Relaxed structures: SrRuO3

Films of SrRuO3 with (001) faces were cut to different thicknesses. Each has the bulk's composition, and bare surfaces. The in-plane lattice was held at the bulk's, and all atoms relaxed.

SrRuO3 (Pnma), relaxed in PBE (CP2K):
{"group": "Pnma", "cell": {"a": 5.596, "b": 7.93, "c": 5.634}, "sites": [["O", "4c", 0.0033, 0.75, 0.5635], ["O", "8d", 0.2201, 0.5334, 0.2202], ["Ru", "4b", 0, 0, 0.5], ["Sr", "4c", 0.0236, 0.25, 0.9961]]}

The (001) surface of SrRuO3 (Pnma), 5.5 Å film, relaxed in PBEsol (Quantum ESPRESSO):
20
Lattice="5.4992 0 0 0 7.7906 0 0 0 18.198" pbc="T T F"
O 3.98 3.948 6.593
O 3.98 7.738 6.593
Sr 2.782 1.948 7.306
Sr 2.782 5.843 7.545
O 5.384 1.948 7.761
Ru 5.333 0.027 7.861
Ru 5.333 3.868 7.861
O 5.425 5.843 7.94
O 1.748 0.077 8.526
O 1.748 3.819 8.526
O 4.498 0.077 9.672
O 4.498 3.819 9.672
Ru 2.583 0.027 10.337
Ru 2.583 3.868 10.337
O 2.676 5.843 10.258
O 2.635 1.948 10.437
Sr 0.032 5.843 10.653
Sr 0.032 1.948 10.892
O 1.23 3.948 11.605
O 1.23 7.738 11.605

The (001) surface of SrRuO3 (Pnma), 5.5 Å film, relaxed in PBE (CP2K):
20
Lattice="5.5953 0 0 0 7.9314 0 0 0 18.198" pbc="T T F"
O 4.055 4.016 6.557
O 4.055 7.881 6.557
Sr 2.821 1.983 7.278
Sr 2.819 5.949 7.504
O 5.491 1.983 7.736
Ru 5.427 0.028 7.84
Ru 5.427 3.937 7.84
O 5.528 5.949 7.922
O 1.772 0.076 8.526
O 1.772 3.89 8.526
O 4.57 0.076 9.672
O 4.57 3.89 9.672
O 2.73 5.949 10.276
Ru 2.629 0.028 10.358
Ru 2.629 3.937 10.358
O 2.693 1.983 10.462
Sr 0.022 5.949 10.694
Sr 0.023 1.983 10.92
O 1.258 4.016 11.641
O 1.258 7.881 11.641

The (001) surface of SrRuO3 (Pnma), 8.3 Å film, relaxed in PBEsol (Quantum ESPRESSO):
30
Lattice="5.4992 0 0 0 7.7906 0 0 0 20.9645" pbc="T T F"
O 3.893 3.939 6.698
O 3.893 7.747 6.698
O 0.187 1.948 7.405
Sr 2.7 5.843 7.596
Sr 2.824 1.948 7.706
Ru 5.39 0.062 7.771
Ru 5.39 3.833 7.771
O 0.069 5.843 7.781
O 1.528 0.12 8.969
O 1.528 3.775 8.969
O 4.297 0.468 9.347
O 4.297 3.428 9.347
O 3.023 5.843 10
Sr 5.424 5.843 10.284
Ru 2.75 0 10.482
Ru 2.75 3.895 10.482
Sr 0.075 1.948 10.681
O 2.476 1.948 10.964
O 1.202 4.363 11.618
O 1.202 7.323 11.618
O 3.972 4.015 11.996
O 3.972 7.67 11.996
O 5.43 1.948 13.183
Ru 0.109 3.958 13.194
Ru 0.109 7.728 13.194
Sr 2.675 5.843 13.259
Sr 2.799 1.948 13.369
O 5.313 5.843 13.56
O 1.606 0.043 14.267
O 1.606 3.852 14.267

The (001) surface of SrRuO3 (Pnma), 8.3 Å film, relaxed in PBE (CP2K):
30
Lattice="5.5953 0 0 0 7.9314 0 0 0 20.9645" pbc="T T F"
O 3.974 4.01 6.628
O 3.974 7.887 6.628
O 0.199 1.983 7.351
Sr 2.743 5.949 7.536
Sr 2.865 1.983 7.64
Ru 5.477 0.067 7.725
Ru 5.477 3.898 7.725
O 0.084 5.949 7.744
O 1.559 0.125 8.938
O 1.559 3.841 8.938
O 4.37 0.47 9.326
O 4.37 3.496 9.326
O 3.067 5.949 9.994
Sr 5.518 5.949 10.286
Ru 2.798 0 10.482
Ru 2.798 3.966 10.482
Sr 0.077 1.983 10.678
O 2.528 1.983 10.971
O 1.225 4.435 11.638
O 1.225 7.462 11.638
O 4.037 4.091 12.026
O 4.037 7.806 12.026
O 5.511 1.983 13.221
Ru 0.119 4.033 13.239
Ru 0.119 7.864 13.239
Sr 2.73 5.949 13.324
Sr 2.852 1.983 13.429
O 5.397 5.949 13.613
O 1.621 0.044 14.336
O 1.621 3.922 14.336

The (001) surface of SrRuO3 (Pnma), 11.1 Å film, relaxed in PBEsol (Quantum ESPRESSO):
40
Lattice="5.4992 0 0 0 7.7906 0 0 0 23.731" pbc="T T F"
O 3.867 3.925 6.708
O 3.867 7.761 6.708
O 0.148 1.948 7.459
Sr 2.677 5.843 7.565
Ru 5.373 0.04 7.777
Sr 2.821 1.948 7.75
Ru 5.373 3.855 7.777
O 0.012 5.843 7.804
O 1.536 0.087 8.935
O 1.536 3.809 8.935
O 4.337 0.386 9.404
O 4.337 3.51 9.404
O 2.955 5.843 9.988
Sr 5.442 5.843 10.421
Ru 2.758 3.935 10.453
Ru 2.758 7.751 10.453
Sr 0.182 1.948 10.593
O 2.579 1.948 10.786
O 1.217 4.19 11.716
O 1.217 7.496 11.716
O 3.966 4.19 12.015
O 3.966 7.496 12.015
O 5.329 1.948 12.945
Sr 2.932 1.948 13.138
Ru 0.008 3.935 13.278
Sr 2.692 5.843 13.31
Ru 0.008 7.751 13.278
O 0.206 5.843 13.743
O 1.587 0.386 14.327
O 1.587 3.51 14.327
O 4.286 0.087 14.796
O 4.286 3.809 14.796
O 2.761 5.843 15.927
Ru 2.624 0.04 15.954
Sr 0.072 1.948 15.981
Ru 2.624 3.855 15.954
Sr 5.427 5.843 16.166
O 2.897 1.948 16.272
O 1.118 3.925 17.023
O 1.118 7.761 17.023

The (001) surface of SrRuO3 (Pnma), 11.1 Å film, relaxed in PBE (CP2K):
40
Lattice="5.5953 0 0 0 7.9314 0 0 0 23.731" pbc="T T F"
O 3.949 4.004 6.607
O 3.949 7.893 6.607
O 0.154 1.983 7.366
Sr 2.721 5.949 7.49
Sr 2.855 1.983 7.631
Ru 5.459 0.045 7.704
Ru 5.459 3.921 7.704
O 0.028 5.949 7.749
O 1.569 0.102 8.87
O 1.569 3.864 8.87
O 4.409 0.386 9.35
O 4.409 3.579 9.35
O 2.99 5.949 9.969
Ru 2.807 4.001 10.421
Sr 5.54 5.949 10.41
Ru 2.807 7.896 10.421
Sr 0.178 1.983 10.571
O 2.632 1.983 10.764
O 1.234 4.255 11.708
O 1.234 7.642 11.708
O 4.031 4.255 12.023
O 4.031 7.642 12.023
O 5.429 1.983 12.967
Sr 2.976 1.983 13.16
Ru 0.01 4.001 13.31
Sr 2.742 5.949 13.321
Ru 0.01 7.896 13.31
O 0.192 5.949 13.762
O 1.611 0.386 14.381
O 1.611 3.579 14.381
O 4.367 0.102 14.861
O 4.367 3.864 14.861
Ru 2.662 0.045 16.027
Ru 2.662 3.921 16.027
O 2.826 5.949 15.982
Sr 0.057 1.983 16.1
Sr 5.518 5.949 16.241
O 2.952 1.983 16.365
O 1.151 4.004 17.124
O 1.151 7.893 17.124
